Relaxed structures: TaPbSe2

Films of TaPbSe2 with (11-20) faces were cut to different thicknesses. Each has the bulk's composition, and bare surfaces. The in-plane lattice was held at the bulk's, and all atoms relaxed.

TaPbSe2 (P-6m2), relaxed in PBE (VASP):
{"group": "P-6m2", "cell": {"a": 3.481, "c": 9.507}, "sites": [["Pb", "1e", "2/3", "1/3", 0], ["Se", "2i", "2/3", "1/3", 0.325], ["Ta", "1b", 0, 0, 0.5]]}

The (11-20) surface of TaPbSe2 (P-6m2), 3.5 Å film, relaxed in PBE (VASP):
8
Lattice="9.5071 0 0 0 6.0294 0 0 0 14.7405" pbc="T T F"
Se 2.997 4.898 6.278
Se 6.51 4.898 6.278
Pb 0 4.901 6.716
Ta 4.754 0.376 7.37
Ta 4.754 3.391 7.37
Pb 0 1.886 8.024
Se 2.997 1.884 8.462
Se 6.51 1.884 8.462

The (11-20) surface of TaPbSe2 (P-6m2), 5.2 Å film, relaxed in PBE (VASP):
12
Lattice="9.5071 0 0 0 6.0294 0 0 0 16.4811" pbc="T T F"
Se 3.035 5.092 6.307
Se 6.472 5.092 6.307
Pb 0 4.787 6.626
Ta 4.754 3.385 6.913
Pb 0 1.802 8.241
Se 3.022 1.907 8.241
Se 6.485 1.907 8.241
Ta 4.754 5.908 8.241
Ta 4.754 3.385 9.568
Pb 0 4.787 9.855
Se 3.035 5.092 10.174
Se 6.472 5.092 10.174

The (11-20) surface of TaPbSe2 (P-6m2), 7.0 Å film, relaxed in PBE (VASP):
16
Lattice="9.5071 0 0 0 6.0294 0 0 0 18.2216" pbc="T T F"
Se 2.976 5.123 6.372
Se 6.531 5.123 6.372
Pb 0 4.73 6.797
Ta 4.754 3.514 6.935
Se 3.062 1.975 8.14
Se 6.445 1.975 8.14
Pb 0 1.728 8.187
Ta 4.754 5.979 8.292
Ta 4.754 2.964 9.929
Pb 0 4.743 10.034
Se 3.062 4.989 10.082
Se 6.445 4.989 10.082
Ta 4.754 0.499 11.287
Pb 0 1.716 11.425
Se 2.976 2.108 11.849
Se 6.531 2.108 11.849
